Relaxed structures: YC2

In YC2, every Y atom was replaced by Ca, La or Lu. Each began in the structure of YC2, and the atoms and the lattice relaxed within its symmetry.

LuC2 (I4/mmm), relaxed in PBEsol:
{"group": "I4/mmm", "cell": {"a": 3.51, "c": 5.993}, "sites": [["C", "4e", 0, 0, 0.3911], ["Lu", "2a", 0, 0, 0]]}

LuC2 (I4/mmm), relaxed in r2SCAN:
{"group": "I4/mmm", "cell": {"a": 3.557, "c": 6.02}, "sites": [["C", "4e", 0, 0, 0.3922], ["Lu", "2a", 0, 0, 0]]}
